Relaxed structures: WMoN2

Hydrostatic pressure was applied to WMoN2. The atoms and the lattice relaxed at each pressure.

WMoN2 (P-3m1), unstable to distortion according to a learned potential, relaxed in AM05 (VASP):
{"group": "P-3m1", "cell": {"a": 2.823, "c": 5.693}, "sites": [["Mo", "1b", 0, 0, 0.5], ["N", "2d", "1/3", "2/3", 0.7509], ["W", "1a", 0, 0, 0]]}

WMoN2 (P-3m1), unstable to distortion according to a learned potential, relaxed in r2SCAN (VASP):
{"group": "P-3m1", "cell": {"a": 2.845, "c": 5.743}, "sites": [["Mo", "1b", 0, 0, 0.5], ["N", "2d", "1/3", "2/3", 0.7518], ["W", "1a", 0, 0, 0]]}

WMoN2 (P-3m1), at 4 GPa, relaxed in PBE (Quantum ESPRESSO):
{"group": "P-3m1", "cell": {"a": 2.843, "c": 5.734}, "sites": [["Mo", "1b", 0, 0, 0.5], ["N", "2d", "1/3", "2/3", 0.7515], ["W", "1a", 0, 0, 0]]}

WMoN2 (P-3m1), at 4 GPa, relaxed in AM05 (VASP):
{"group": "P-3m1", "cell": {"a": 2.813, "c": 5.679}, "sites": [["Mo", "1b", 0, 0, 0.5], ["N", "2d", "1/3", "2/3", 0.7507], ["W", "1a", 0, 0, 0]]}

WMoN2 (P-3m1), at 4 GPa, relaxed in r2SCAN (VASP):
{"group": "P-3m1", "cell": {"a": 2.834, "c": 5.728}, "sites": [["Mo", "1b", 0, 0, 0.5], ["N", "2d", "1/3", "2/3", 0.7516], ["W", "1a", 0, 0, 0]]}

WMoN2 (P-3m1), at 8 GPa, relaxed in PBE (Quantum ESPRESSO):
{"group": "P-3m1", "cell": {"a": 2.832, "c": 5.718}, "sites": [["Mo", "1b", 0, 0, 0.5], ["N", "2d", "1/3", "2/3", 0.7514], ["W", "1a", 0, 0, 0]]}

WMoN2 (P-3m1), at 8 GPa, relaxed in AM05 (VASP):
{"group": "P-3m1", "cell": {"a": 2.803, "c": 5.665}, "sites": [["Mo", "1b", 0, 0, 0.5], ["N", "2d", "1/3", "2/3", 0.7506], ["W", "1a", 0, 0, 0]]}

WMoN2 (P-3m1), at 8 GPa, relaxed in r2SCAN (VASP):
{"group": "P-3m1", "cell": {"a": 2.823, "c": 5.714}, "sites": [["Mo", "1b", 0, 0, 0.5], ["N", "2d", "1/3", "2/3", 0.7514], ["W", "1a", 0, 0, 0]]}

WMoN2 (P-3m1), at 16 GPa, relaxed in PBE (Quantum ESPRESSO):
{"group": "P-3m1", "cell": {"a": 2.812, "c": 5.69}, "sites": [["Mo", "1b", 0, 0, 0.5], ["N", "2d", "1/3", "2/3", 0.751], ["W", "1a", 0, 0, 0]]}

WMoN2 (P-3m1), at 16 GPa, relaxed in AM05 (VASP):
{"group": "P-3m1", "cell": {"a": 2.784, "c": 5.639}, "sites": [["Mo", "1b", 0, 0, 0.5], ["N", "2d", "1/3", "2/3", 0.7503], ["W", "1a", 0, 0, 0]]}

WMoN2 (P-3m1), at 16 GPa, relaxed in r2SCAN (VASP):
{"group": "P-3m1", "cell": {"a": 2.804, "c": 5.687}, "sites": [["Mo", "1b", 0, 0, 0.5], ["N", "2d", "1/3", "2/3", 0.7511], ["W", "1a", 0, 0, 0]]}
